Computed properties of Zn6Al3GaO12 (Pm)

Zn6Al3GaO12 was built from Zn3Ga2O6 (R3m; itself made from Zn3In2O6 by substitution) by replacing 75% of the Ga by Al in an ordered pattern.

The geometry is from PBE (VASP, 520 eV cutoff) under symmetry constraints. Single-point runs followed with the hybrid HSE06 (VASP). Values from the machine-learned potential SevenNet-l3i5 follow a separate relaxation.

Computing times, on virtual CPUs of a shared server
Method | k-points | One run
PBE (VASP) | 6×4×2 | 2.5 min on 4 CPUs
HSE06 (VASP) | 4×2×1 | 7.2 min on 8 CPUs
SevenNet-l3i5 | n/a | 2 s on 1 CPU
One run is the wall time to compute the 22-atom cell from scratch, at fixed geometry with those k-points, plus any analysis of its bands, orbitals and charges, which differs between methods.

Property | PBE | HSE06 | SevenNet-l3i5
Band gap (eV) | 1.44 | 3.17 | n/a
Formation energy (eV/atom) | −1.943 | n/a | −1.948
Volume per atom (Å³) | 11.08 | n/a | 11.07
Bulk modulus (GPa) | n/a | n/a | 164

In PBE the gap is direct in this ordered cell; the valence edge is mainly O p and Zn d; the conduction edge is mainly O s and Zn s.

At 0 K, SevenNet-l3i5 finds no imaginary vibration at the zone centre. Its PBE energy of mixing from Zn3Ga2O6 and Zn3Al2O6 in the R3m structure is +15 meV/atom.

The crystal is monoclinic (Pm). Its primitive cell in POSCAR format:
Zn6Al3GaO12
1.0
1.584 -2.7435 0
-4.752 -2.7436 0.0002
1.5844 0.9147 -14.0187
O Zn Al Ga
12 6 3 1
Direct
0.5 0.5909 0.2676
0 0.0862 0.2629
0 0.9141 0.7444
0.5 0.4158 0.7444
0 0.7915 0.407
0.5 0.3119 0.4069
0.5 0.6839 0.5466
0 0.1825 0.5514
0 0.6889 0.0697
0.5 0.191 0.0697
0.5 0.8137 0.9402
0 0.3129 0.9395
0 0.7344 0.2125
0.5 0.2407 0.2129
0.5 0.7663 0.7978
0 0.2657 0.7969
0 0.8643 0.6023
0.5 0.3708 0.6021
0 0.0021 0.0052
0.5 0.5013 0.0049
0.5 0.637 0.4074
0 0.1338 0.4075